Crystal record: ZnPb2Sn2Te5 (Imm2)

ZnPb2Sn2Te5 was derived from MgPb2Sn2Se5 (Imm2; itself made from PbSe by substitution) by replacing Se by Te, then replacing Mg by Zn.

We optimised the atoms and lattice with plane-wave r2SCAN in our DFT code, keeping the symmetry. For comparison we relaxed it with PBEsol (our DFT code) and the machine-learned potential SevenNet-l3i5.

Computing times, on virtual CPUs of a shared AMD EPYC server
Method | k-points | One run
r2SCAN (our DFT code) | 7×7×7 | 2.6 min on 2 CPUs
PBEsol (our DFT code) | 7×7×7 | 2.4 min on 1 CPU
LAK (VASP) | 7×7×7 | not given
HSE06 (our DFT code) | 7×7×7 | 2.6 min on 16 CPUs
HSE12 (our DFT code) | 7×7×7 | 3 min on 16 CPUs
SevenNet-l3i5 | n/a | under 1 s on 1 CPU
One run is the wall time to compute the 10-atom cell from scratch, at fixed geometry with those k-points, plus any analysis of its bands, orbitals and charges, which differs between methods.

A machine-learned potential finds that this structure, once disturbed, distorts and gains at least 21 meV per atom. The density of states is a broadened average over interpolated bands, and can be 20% or more from the value at the Fermi level itself.

The crystal is orthorhombic (Imm2). Its primitive cell in POSCAR format:
ZnPb2Sn2Te5
1.0
-4.4149 0 0
0 6.3833 0
2.2074 -3.1917 -11.3582
Zn Te Sn Pb
1 5 2 2
Direct
0.3921 0.3921 0.7843
0.8212 0.3212 0.6424
0.1991 0.6991 0.3982
0.6023 0.1023 0.2046
0.9959 0.4959 0.9919
0.4056 0.9056 0.8111
0.9951 0.9951 0.9902
0.5918 0.5918 0.1836
0.7987 0.7987 0.5974
0.1982 0.1982 0.3964

Formation energy (eV/atom): r2SCAN gives −0.322, PBEsol gives −0.266, SevenNet-l3i5 gives −0.294
Volume per atom (Å³): r2SCAN gives 32.01, PBEsol gives 30.23, SevenNet-l3i5 gives 32.20
Density of states at E_F (states/eV per atom): r2SCAN gives 0.09, PBEsol gives 0.15
Highest phonon at Γ (cm⁻¹): r2SCAN gives 135, PBEsol gives 129, SevenNet-l3i5 gives 124

It has no band gap in r2SCAN. It has none in HSE06 either.

At 0 K, r2SCAN finds it unstable, with imaginary vibration at the zone centre (down to 100i cm⁻¹).